Relaxed structures: Pd2S3

Sheets with different numbers of (001) layers were taken from layered Pd2S3, stacked as in the bulk. Each sheet stands free in vacuum, and its atoms and in-plane lattice relaxed.

Pd2S3 (Pmmn), relaxed in rVV10 (our DFT code):
{"group": "Pmmn", "origin": 2, "cell": {"a": 5.812, "b": 5.912, "c": 6.368}, "sites": [["Pd", "4c", 0, 0, 0], ["S", "2a", 0.25, 0.25, 0.7957], ["S", "4e", 0.25, 0.0709, 0.2869]]}

Pd2S3 (Pmmn), relaxed in vdW-DF-cx (SIESTA):
{"group": "Pmmn", "origin": 2, "cell": {"a": 5.736, "b": 5.752, "c": 6.348}, "sites": [["Pd", "4c", 0, 0, 0], ["S", "2a", 0.25, 0.25, 0.2054], ["S", "4f", 0.0645, 0.25, 0.7139]]}

A sheet of Pd2S3 (Pmmn), 1 layer, relaxed in HSE06+D3 (VASP):
10
Lattice="5.716 0 0 0 5.81 0 0 0 16.6536" pbc="T T F"
S 0 1.027 6.554
S 0 4.783 6.554
S 2.858 2.905 7.057
Pd 1.429 1.453 8.327
Pd 4.287 1.453 8.327
Pd 1.429 4.358 8.327
Pd 4.287 4.358 8.327
S 0 0 9.596
S 2.858 1.878 10.1
S 2.858 3.932 10.1

A sheet of Pd2S3 (Pmmn), 1 layer, relaxed in rVV10 (our DFT code):
10
Lattice="5.8159 0 0 0 5.9203 0 0 0 16.6536" pbc="T T F"
S 0 1.055 6.508
S 0 4.866 6.508
S 2.908 2.96 7.013
Pd 1.454 1.48 8.327
Pd 4.362 1.48 8.327
Pd 1.454 4.44 8.327
Pd 4.362 4.44 8.327
S 0 0 9.64
S 2.908 1.905 10.145
S 2.908 4.015 10.145

A sheet of Pd2S3 (Pmmn), 1 layer, relaxed in r2SCAN+D3(BJ) (our DFT code):
10
Lattice="5.7229 0 0 0 5.8022 0 0 0 16.6536" pbc="T T F"
S 0 1.038 6.535
S 0 4.764 6.535
S 2.861 2.901 7.036
Pd 1.431 1.451 8.327
Pd 4.292 1.451 8.327
Pd 1.431 4.352 8.327
Pd 4.292 4.352 8.327
S 0 0 9.617
S 2.861 1.863 10.118
S 2.861 3.939 10.118

A sheet of Pd2S3 (Pmmn), 1 layer, relaxed in vdW-DF-cx (SIESTA):
10
Lattice="5.7407 0 0 0 5.7505 0 0 0 16.6536" pbc="T T F"
S 0 1.06 6.517
S 0 4.691 6.517
S 2.87 2.875 7.011
Pd 1.435 1.438 8.327
Pd 4.306 1.438 8.327
Pd 1.435 4.313 8.327
Pd 4.306 4.313 8.327
S 0 0 9.643
S 2.87 1.816 10.137
S 2.87 3.935 10.137

A sheet of Pd2S3 (Pmmn), 2 layers, relaxed in HSE06+D3 (VASP):
20
Lattice="5.7131 0 0 0 5.8047 0 0 0 23.0267" pbc="T T F"
S 0 1.027 6.523
S 0 4.777 6.523
S 2.857 2.902 7.027
Pd 1.429 1.453 8.297
Pd 4.284 1.453 8.297
Pd 1.429 4.352 8.297
Pd 4.284 4.352 8.297
S 0 0 9.557
S 2.857 1.874 10.071
S 2.857 3.93 10.071
S 0 1.028 12.956
S 0 4.776 12.956
S 2.857 2.902 13.469
Pd 1.428 1.45 14.73
Pd 4.285 1.45 14.73
Pd 1.428 4.355 14.73
Pd 4.285 4.355 14.73
S 0 0 15.999
S 2.857 1.875 16.504
S 2.857 3.93 16.504

A sheet of Pd2S3 (Pmmn), 2 layers, relaxed in rVV10 (our DFT code):
20
Lattice="5.8126 0 0 0 5.9174 0 0 0 23.0267" pbc="T T F"
S 0 1.055 6.5
S 0 4.863 6.5
S 2.906 2.959 7.008
Pd 1.454 1.481 8.321
Pd 4.359 1.481 8.321
Pd 1.454 4.436 8.321
Pd 4.359 4.436 8.321
S 0 0 9.623
S 2.906 1.9 10.146
S 2.906 4.017 10.146
S 0 1.059 12.881
S 0 4.859 12.881
S 2.906 2.959 13.404
Pd 1.452 1.477 14.706
Pd 4.36 1.477 14.706
Pd 1.452 4.44 14.706
Pd 4.36 4.44 14.706
S 0 0 16.019
S 2.906 1.904 16.527
S 2.906 4.014 16.527

A sheet of Pd2S3 (Pmmn), 2 layers, relaxed in r2SCAN+D3(BJ) (our DFT code):
20
Lattice="5.7156 0 0 0 5.7979 0 0 0 23.0267" pbc="T T F"
S 0 1.038 6.528
S 0 4.76 6.528
S 2.858 2.899 7.031
Pd 1.43 1.451 8.322
Pd 4.286 1.451 8.322
Pd 1.43 4.347 8.322
Pd 4.286 4.347 8.322
S 0 0 9.602
S 2.858 1.859 10.118
S 2.858 3.939 10.118
S 0 1.04 12.909
S 0 4.758 12.909
S 2.858 2.899 13.425
Pd 1.428 1.448 14.705
Pd 4.287 1.448 14.705
Pd 1.428 4.35 14.705
Pd 4.287 4.35 14.705
S 0 0 15.995
S 2.858 1.861 16.499
S 2.858 3.937 16.499

A sheet of Pd2S3 (Pmmn), 2 layers, relaxed in vdW-DF-cx (SIESTA):
20
Lattice="5.7454 0 0 0 5.7433 0 0 0 23.0267" pbc="T T F"
S 0 1.06 6.525
S 0 4.683 6.525
S 2.873 2.872 7.02
Pd 1.438 1.438 8.337
Pd 4.308 1.438 8.337
Pd 1.438 4.306 8.337
Pd 4.308 4.306 8.337
S 0 0 9.641
S 2.873 1.808 10.152
S 2.873 3.935 10.152
S 0 1.063 12.875
S 0 4.68 12.875
S 2.873 2.872 13.386
Pd 1.435 1.434 14.69
Pd 4.31 1.434 14.69
Pd 1.435 4.309 14.69
Pd 4.31 4.309 14.69
S 0 0 16.006
S 2.873 1.812 16.501
S 2.873 3.932 16.501
